Relaxed structures: Zn2SiO4

Films of Zn2SiO4 with (010) faces were cut to different thicknesses. Each has the bulk's composition, and bare surfaces. Indices refer to the conventional cell of the ordered crystal (Pbam). The in-plane lattice was held at the bulk's, and all atoms relaxed.

The (010) surface of Zn2SiO4 (Pbam), 4.7 Å film, relaxed in PBEsol (VASP):
7
Lattice="2.778 0 0 0 4.926 0 0 0 16.4333" pbc="T T F"
O 0 3.433 6.724
Zn 1.389 4.68 6.828
O 1.389 1.486 7.54
Si 0 2.463 8.217
O 1.389 3.44 8.893
Zn 1.389 0.246 9.605
O 0 1.493 9.71

The (010) surface of Zn2SiO4 (Pbam), 9.4 Å film, relaxed in PBEsol (VASP):
14
Lattice="2.778 0 0 0 4.926 0 0 0 21.1168" pbc="T T F"
O 0 3.439 6.681
Zn 1.389 4.685 6.899
O 1.389 1.495 7.559
Si 0 2.473 8.14
O 1.389 3.481 8.843
O 0 1.553 9.725
Zn 1.389 0.115 10.071
Zn 1.389 2.578 11.046
O 0 4.016 11.392
O 1.389 1.018 12.273
Si 0 0.01 12.977
O 1.389 3.958 13.557
Zn 1.389 2.221 14.218
O 0 0.976 14.435

The (010) surface of Zn2SiO4 (Pbam), 14.1 Å film, relaxed in PBEsol (VASP):
21
Lattice="2.778 0 0 0 4.926 0 0 0 25.8003" pbc="T T F"
O 0 3.418 6.661
Zn 1.389 4.669 6.876
O 1.389 1.475 7.568
Si 0 2.47 8.135
O 1.389 3.48 8.816
O 0 1.569 9.736
Zn 1.389 0.124 10.009
Zn 1.389 2.573 11.103
O 0 4.039 11.334
O 1.389 1.021 12.313
Si 0 0 12.9
O 1.389 3.905 13.488
O 0 0.887 14.467
Zn 1.389 2.353 14.698
Zn 1.389 4.802 15.791
O 0 3.357 16.065
O 1.389 1.446 16.984
Si 0 2.456 17.665
O 1.389 3.451 18.233
Zn 1.389 0.257 18.925
O 0 1.508 19.14
